Crystal record: BiGaTe3 (Cmc21)

BiGaTe3 was modelled from ScInTe3 (Cmc21) by replacing In by Ga, then replacing Sc by Bi.

Method
Structure relaxed by r2SCAN+D3(BJ) in our DFT code. Relaxed separately: the hybrid HSE06+D3(BJ) (our DFT code) and rVV10 (our DFT code).

Computing times, on virtual CPUs of a shared AMD EPYC server
Method | k-points | One run
r2SCAN+D3(BJ) (our DFT code) | 6×4×6 | 3.4 min on 1 CPU
r2SCAN+D3(BJ) (GPAW) | 6×4×6 | not given
rVV10 (our DFT code) | 6×4×6 | 2 min on 1 CPU
r2SCAN+rVV10 (our DFT code) | 6×4×6 | 80 s on 2 CPUs
DD-PBE0 (VASP) | 3×2×3 | not given
HSE06+D3(BJ) (our DFT code) | 4×3×4 | 2.1 min on 4 CPUs
One run is the wall time to compute the 10-atom cell from scratch, at fixed geometry with those k-points, plus any analysis of its bands, orbitals and charges, which differs between methods. One run of DD-PBE0 (VASP) leaves out the run for its permittivity. Semilocal runs correct the energies, forces and stresses of HSE06+D3(BJ) (our DFT code) for a coarse k-mesh, and a single run's time leaves them out.

A machine-learned potential finds that this structure, once disturbed, distorts and gains at least 14 meV per atom. Spin-orbit coupling is left out of the properties listed below, though the crystal holds Bi and Te. HSE06+D3(BJ) (our DFT code): In tests on layered crystals, this functional made a layer's own lattice about 1% too small, and put the layers about 3% too close. The HSE06+D3(BJ) k-mesh is coarse, which can put its gap about 0.05 eV off.

Properties
Property | Method and value
Band gap (eV) | r2SCAN+D3(BJ) gives 1.16, HSE06+D3(BJ) gives 1.25, rVV10 gives 0.75
Formation energy (eV/atom) | r2SCAN+D3(BJ) gives −0.297, HSE06+D3(BJ) gives −0.265, rVV10 gives −0.220
Volume per atom (Å³) | r2SCAN+D3(BJ) gives 34.78, HSE06+D3(BJ) gives 32.53, rVV10 gives 35.99
Harmonic-mean electron mass (m_e) | rVV10 gives 0.266

In r2SCAN+D3(BJ) the valence edge is mainly Te p; the conduction edge is mainly Te p and Bi p. BEEF-vdW in the program VASP has no result, as its relaxation didn't settle in 14 steps.

Stability
At 0 K, r2SCAN+D3(BJ) finds no imaginary vibration at the zone centre, though rVV10 finds almost no stiffness against one strain.

Structure
The crystal is orthorhombic (Cmc21). Its primitive cell in fractional coordinates:
a, b, c = 4.296, 7.02, 11.733 Å; α, β, γ = 90°, 79.45°, 90°
Bi 0.1607 0.5196 0.6786
Bi 0.8393 0.0196 0.3214
Ga 0.3845 0.5846 0.2311
Ga 0.6155 0.0846 0.7689
Te 0.0611 0.2363 0.8779
Te 0.9389 0.7363 0.1221
Te 0.2822 0.7463 0.4357
Te 0.7178 0.2463 0.5643
Te 0.4115 0.2269 0.1769
Te 0.5885 0.7269 0.8231